Ca4AgAu3Pb8 (I-42m)

Ca4AgAu3Pb8 was built from CaAgBi2 (P4/nmm) by replacing Bi by Pb, then replacing 75% of the Ag by Au in an ordered pattern.

Method
The geometry is from r2SCAN (our DFT code, 500 eV cutoff) under symmetry constraints. Single-point runs followed with the hybrid HISS (our DFT code). Values from PBEsol (our DFT code) and the machine-learned potential PET-OMat-S follow a separate relaxation.

Computing times, on virtual CPUs of a shared AMD EPYC server
Method | k-points | One run
r2SCAN (our DFT code) | 5×5×5 | 82 s on 2 CPUs
r2SCAN (VASP) | 5×5×5 | not given
PBEsol (our DFT code) | 5×5×5 | 91 s on 1 CPU
r2SCAN+SOC (our DFT code) | 5×5×5 | 96 s on 6 CPUs
HISS (our DFT code) | 5×5×5 | 68 s on 16 CPUs
HSE06 (our DFT code) | 5×5×5 | 75 s on 16 CPUs
PET-OMat-S | n/a | under 1 s on 1 CPU
One run is the wall time to compute the 16-atom cell from scratch, at fixed geometry with those k-points, plus any analysis of its bands, orbitals and charges, which differs between methods.

HISS tends to make a metal's bands too wide and its moments too large, so a GGA is often nearer to measurement. HISS is a doubly range-separated hybrid on PBE, with exact exchange only at middle range. The density of states is a broadened average over interpolated bands, and can be 20% or more from the value at the Fermi level itself.

Properties
Formation energy (eV/atom): r2SCAN gives −0.431, PBEsol gives −0.392, PET-OMat-S gives −0.384
Volume per atom (Å³): r2SCAN gives 26.48, PBEsol gives 25.62, PET-OMat-S gives 27.30
Bulk modulus (GPa): PET-OMat-S gives 40
Density of states within 0.4 eV of E_F (states/eV per atom): r2SCAN gives 0.44, PBEsol gives 0.46, HISS gives 0.38

It has no band gap in r2SCAN. It has none in HISS or HSE06 either.

Stability
At 0 K, PBEsol finds no imaginary vibration at the zone centre.

Structure
data_Ca4AgAu3Pb8
_symmetry_space_group_name_H-M 'I-42m'
_symmetry_Int_Tables_number 121
_cell_length_a 6.688
_cell_length_b 6.688
_cell_length_c 18.948
_cell_angle_alpha 90
_cell_angle_beta 90
_cell_angle_gamma 90
loop_
_atom_site_label
_atom_site_fract_x
_atom_site_fract_y
_atom_site_fract_z
Ca1 0.2435 0.2435 0.1091
Au1 0 0.5 0
Au2 0 0 0
Ag1 0 0 0.5
Pb1 0 0.5 0.25
Pb2 0 0 0.2527
Pb3 0.2471 0.2471 0.402